Relaxed structures: Sn2Ge3S2Se3

In Sn2Ge3S2Se3, every Ge atom was replaced by Cd or Pb. Each began in the structure of Sn2Ge3S2Se3, and the atoms and the lattice relaxed within its symmetry.

Sn2Ge3S2Se3 (R3m), relaxed in PBEsol (VASP) (doubtful: it relaxed to a cell whose proportions differ from the given one's by over 8%):
{"group": "R3m", "cell": {"a": 3.961, "c": 49.689}, "sites": [["Ge", "3a", 0, 0, 0.1971], ["Ge", "3a", 0, 0, 0.5953], ["Ge", "3a", 0, 0, 0.8046], ["S", "3a", 0, 0, 0.2954], ["S", "3a", 0, 0, 0.5045], ["Se", "3a", 0, 0, 0.1089], ["Se", "3a", 0, 0, 0.7003], ["Se", "3a", 0, 0, 0.8997], ["Sn", "3a", 0, 0, 0.4012], ["Sn", "3a", 0, 0, 0.993]]}

Sn2Cd3S2Se3 (R3m), relaxed in PBEsol (VASP):
{"group": "R3m", "cell": {"a": 4.012, "c": 49.13}, "sites": [["Cd", "3a", 0, 0, 0.1994], ["Cd", "3a", 0, 0, 0.5979], ["Cd", "3a", 0, 0, 0.8057], ["S", "3a", 0, 0, 0.2948], ["S", "3a", 0, 0, 0.5016], ["Se", "3a", 0, 0, 0.1055], ["Se", "3a", 0, 0, 0.6987], ["Se", "3a", 0, 0, 0.8987], ["Sn", "3a", 0, 0, 0.4026], ["Sn", "3a", 0, 0, 0.9952]]}

Sn2Pb3S2Se3 (R3m), relaxed in r2SCAN (VASP):
{"group": "R3m", "cell": {"a": 4.266, "c": 52.293}, "sites": [["Pb", "3a", 0, 0, 0.1986], ["Pb", "3a", 0, 0, 0.602], ["Pb", "3a", 0, 0, 0.8002], ["S", "3a", 0, 0, 0.3023], ["S", "3a", 0, 0, 0.5002], ["Se", "3a", 0, 0, 0.099], ["Se", "3a", 0, 0, 0.6994], ["Se", "3a", 0, 0, 0.9011], ["Sn", "3a", 0, 0, 0.3985], ["Sn", "3a", 0, 0, 0.9986]]}

Sn2Pb3S2Se3 (R3m), relaxed in PBEsol (VASP):
{"group": "R3m", "cell": {"a": 4.214, "c": 51.633}, "sites": [["Pb", "3a", 0, 0, 0.1989], ["Pb", "3a", 0, 0, 0.6025], ["Pb", "3a", 0, 0, 0.8007], ["S", "3a", 0, 0, 0.302], ["S", "3a", 0, 0, 0.4999], ["Se", "3a", 0, 0, 0.0986], ["Se", "3a", 0, 0, 0.699], ["Se", "3a", 0, 0, 0.9008], ["Sn", "3a", 0, 0, 0.3988], ["Sn", "3a", 0, 0, 0.9989]]}

Sn2Cd3S2Se3 (R3m), held on the lattice of Sn2Ge3S2Se3, relaxed in r2SCAN (VASP):
{"group": "R3m", "cell": {"a": 3.955, "c": 54.111}, "sites": [["Cd", "3a", 0, 0, 0.1926], ["Cd", "3a", 0, 0, 0.4006], ["Cd", "3a", 0, 0, 0.7987], ["S", "3a", 0, 0, 0.4997], ["S", "3a", 0, 0, 0.7075], ["Se", "3a", 0, 0, 0.1028], ["Se", "3a", 0, 0, 0.303], ["Se", "3a", 0, 0, 0.8958], ["Sn", "3a", 0, 0, 0.0032], ["Sn", "3a", 0, 0, 0.5961]]}

Sn2Cd3S2Se3 (R3m), held on the lattice of Sn2Ge3S2Se3, relaxed in PBEsol (VASP) (doubtful: it relaxed to a cell whose proportions differ from the given one's by over 8%):
{"group": "R3m", "cell": {"a": 3.959, "c": 49.773}, "sites": [["Cd", "3a", 0, 0, 0.1994], ["Cd", "3a", 0, 0, 0.5978], ["Cd", "3a", 0, 0, 0.8057], ["S", "3a", 0, 0, 0.2947], ["S", "3a", 0, 0, 0.5016], ["Se", "3a", 0, 0, 0.1055], ["Se", "3a", 0, 0, 0.6987], ["Se", "3a", 0, 0, 0.8987], ["Sn", "3a", 0, 0, 0.4026], ["Sn", "3a", 0, 0, 0.9953]]}
